Tetragonal Cu3AuAl4 from first principles

Cu3AuAl4 was built from Rh3AuAl4 (P4/mmm) by replacing Rh by Cu.

The geometry is from r2SCAN (our DFT code, 500 eV cutoff) under symmetry constraints. Values from PBEsol (our DFT code) and the machine-learned potential PET-OMat-S follow a separate relaxation.

Computing times, on virtual CPUs of a shared AMD EPYC server
Method | k-points | One run
r2SCAN (our DFT code) | 12×12×3 | 35 s on 1 CPU
r2SCAN (VASP) | 12×12×3 | not given
PBEsol (our DFT code) | 12×12×3 | 35 s on 1 CPU
MS0 (VASP) | 12×12×3 | not given
r2SCAN+SOC (our DFT code) | 12×12×3 | 64 s on 2 CPUs
HSE06 (our DFT code) | 10×10×3 | 68 s on 4 CPUs
HISS+SOC (our DFT code) | 10×10×3 | 2.1 min on 16 CPUs
PET-OMat-S | n/a | under 1 s on 1 CPU
One run is the wall time to compute the 8-atom cell from scratch, at fixed geometry with those k-points, plus any analysis of its bands, orbitals and charges, which differs between methods.

A machine-learned potential finds that this structure, once disturbed, distorts and gains at least 11 meV per atom. The density of states is a broadened average over interpolated bands, and can be 20% or more from the value at the Fermi level itself.

The crystal is tetragonal (P4/mmm). Its primitive cell in fractional coordinates:
a, b, c = 2.915, 2.915, 12.951 Å; α, β, γ = 90°, 90°, 90°
Al 0.5 0.5 0.1169
Al 0.5 0.5 0.8831
Al 0.5 0.5 0.3555
Al 0.5 0.5 0.6445
Cu 0 0 0
Cu 0 0 0.2349
Cu 0 0 0.7651
Au 0 0 0.5

At 0 K, PBEsol finds it unstable against strain.

Property | r2SCAN | PBEsol | PET-OMat-S
Formation energy (eV/atom) | −0.177 | −0.184 | −0.180
Volume per atom (Å³) | 13.76 | 13.72 | 14.14
Density of states at E_F (states/eV per atom) | 0.27 | 0.31 | n/a
Highest phonon at Γ (cm⁻¹) | n/a | 303 | 268

It has no band gap in r2SCAN. It has none in HSE06 or HISS+SOC either.